Relaxed structures: Ti2MoCo

In Ti2MoCo, every Co atom was replaced by Ni, Cu or Rh. Each began in the structure of Ti2MoCo, and the atoms and the lattice relaxed within its symmetry.

Ti2MoCo (Fm-3m), relaxed in r2SCAN (VASP):
{"group": "Fm-3m", "cell": {"a": 6.103}, "sites": [["Co", "4b", 0, 0, 0.5], ["Mo", "4a", 0, 0, 0], ["Ti", "8c", 0.25, 0.25, 0.25]]}

Ti2MoCo (Fm-3m), relaxed in PBEsol (GPAW):
{"group": "Fm-3m", "cell": {"a": 6.051}, "sites": [["Co", "4b", 0, 0, 0.5], ["Mo", "4a", 0, 0, 0], ["Ti", "8c", 0.25, 0.25, 0.25]]}

Ti2MoCo (Fm-3m), relaxed in OFR2 (VASP):
{"group": "Fm-3m", "cell": {"a": 6.071}, "sites": [["Co", "4b", 0, 0, 0.5], ["Mo", "4a", 0, 0, 0], ["Ti", "8c", 0.25, 0.25, 0.25]]}

Ti2MoNi (Fm-3m), relaxed in OFR2 (VASP):
{"group": "Fm-3m", "cell": {"a": 6.103}, "sites": [["Mo", "4a", 0, 0, 0], ["Ni", "4b", 0, 0, 0.5], ["Ti", "8c", 0.25, 0.25, 0.25]]}

Ti2MoCu (Fm-3m), relaxed in PBEsol (GPAW):
{"group": "Fm-3m", "cell": {"a": 6.152}, "sites": [["Cu", "4b", 0, 0, 0.5], ["Mo", "4a", 0, 0, 0], ["Ti", "8c", 0.25, 0.25, 0.25]]}

Ti2MoCu (Fm-3m), relaxed in OFR2 (VASP):
{"group": "Fm-3m", "cell": {"a": 6.172}, "sites": [["Cu", "4b", 0, 0, 0.5], ["Mo", "4a", 0, 0, 0], ["Ti", "8c", 0.25, 0.25, 0.25]]}

Ti2MoRh (Fm-3m), relaxed in PBEsol (GPAW):
{"group": "Fm-3m", "cell": {"a": 6.172}, "sites": [["Mo", "4a", 0, 0, 0], ["Rh", "4b", 0, 0, 0.5], ["Ti", "8c", 0.25, 0.25, 0.25]]}

Ti2MoRh (Fm-3m), relaxed in OFR2 (VASP):
{"group": "Fm-3m", "cell": {"a": 6.19}, "sites": [["Mo", "4a", 0, 0, 0], ["Rh", "4b", 0, 0, 0.5], ["Ti", "8c", 0.25, 0.25, 0.25]]}

Ti2MoRh (Fm-3m), held on the lattice of Ti2MoCo, relaxed in r2SCAN (VASP):
{"group": "Fm-3m", "cell": {"a": 6.104}, "sites": [["Mo", "4a", 0, 0, 0], ["Rh", "4b", 0, 0, 0.5], ["Ti", "8c", 0.25, 0.25, 0.25]]}

Ti2MoRh (Fm-3m), held on the lattice of Ti2MoCo, relaxed in PBEsol (GPAW):
{"group": "Fm-3m", "cell": {"a": 6.051}, "sites": [["Mo", "4a", 0, 0, 0], ["Rh", "4b", 0, 0, 0.5], ["Ti", "8c", 0.25, 0.25, 0.25]]}

Ti2MoRh (Fm-3m), held on the lattice of Ti2MoCo, relaxed in OFR2 (VASP):
{"group": "Fm-3m", "cell": {"a": 6.071}, "sites": [["Mo", "4a", 0, 0, 0], ["Rh", "4b", 0, 0, 0.5], ["Ti", "8c", 0.25, 0.25, 0.25]]}
